Relaxed structures: IrPtGe2

Films of IrPtGe2 with (010) faces were cut to different thicknesses. Each has the bulk's composition, and bare surfaces. Indices refer to the conventional cell of the ordered crystal (Pmc21). The in-plane lattice was held at the bulk's, and all atoms relaxed.

The (010) surface of IrPtGe2 (Pmc21), 12.6 Å film, relaxed in PBE (GPAW):
16
Lattice="5.6008 0 0 0 3.7179 0 0 0 24.8683" pbc="T T F"
Pt 3.028 0 6.887
Ge 4.57 1.859 7.171
Ge 1.045 0 8.329
Ir 2.771 1.859 9.035
Ir 5.54 1.859 9.553
Ge 3.823 0 10.284
Ge 1.7 1.859 11.344
Pt 5.525 0 12.084
Pt 2.725 0 12.784
Ge 4.501 1.859 13.525
Ge 1.023 0 14.584
Ir 2.739 1.859 15.316
Ir 5.572 1.859 15.833
Ge 3.846 0 16.539
Ge 1.77 1.859 17.697
Pt 0.228 0 17.981
